MnV3Al2B4 (Cm)

This crystal was modelled from Mn2AlB2 (Cmmm) by replacing 75% of the Mn by V in an ordered pattern.

Method
r2SCAN: meta-GGA DFT (VASP), gave the structure
PBEsol: plane-wave DFT (VASP), relaxed for itself
MACE-MPA-0: machine-learned potential, relaxed for itself

Computing times, on virtual CPUs of a shared Intel Xeon server
Method | k-points | One run
r2SCAN (VASP) | 8×8×6 | not given
r2SCAN (GPAW) | 8×8×6 | 3.2 min on 8 CPUs
PBEsol (VASP) | 8×8×6 | not given
MACE-MPA-0 | n/a | under 1 s on 1 CPU
One run is the wall time to compute the 10-atom cell from scratch, at fixed geometry with those k-points, plus any analysis of its bands, orbitals and charges, which differs between methods.

The properties listed below are for a state with no moment on Mn. The formation energy's elemental references include antiferromagnetic fcc Mn. The density of states is a broadened average over interpolated bands, and can be 20% or more from the value at the Fermi level itself.

Properties
Formation energy (eV/atom): r2SCAN gives −0.561, PBEsol gives −0.611, MACE-MPA-0 gives −0.614
Volume per atom (Å³): r2SCAN gives 9.81, PBEsol gives 9.73, MACE-MPA-0 gives 9.95
Bulk modulus (GPa): MACE-MPA-0 gives 235
Density of states within 0.4 eV of E_F (states/eV per atom): r2SCAN gives 0.67, PBEsol gives 0.70

It has no band gap in r2SCAN, and the states at the Fermi level are mainly V d and Mn d.

Stability
At 0 K, MACE-MPA-0 finds no imaginary vibration in a supercell of 80 atoms. Its r2SCAN energy of mixing from Mn2AlB2 and V2AlB2 in the Cmmm structure is +23 meV/atom.

Structure
The crystal is monoclinic (Cm). Its primitive cell in extended XYZ format, in Å:
10
Lattice="-2.9625 0.0001 2.9896 2.9625 -0.0001 2.9896 1.481 5.5388 0" pbc="T T T"
B 1.482 3.235 3.028
B -1.481 3.235 2.951
B -0.001 2.28 2.991
B 2.962 2.28 2.988
Al 2.963 0.012 2.99
Al 0.001 0.012 2.989
V 0.012 3.899 1.495
V -0.01 3.921 4.484
V 1.481 1.631 1.495
Mn 1.478 1.651 4.484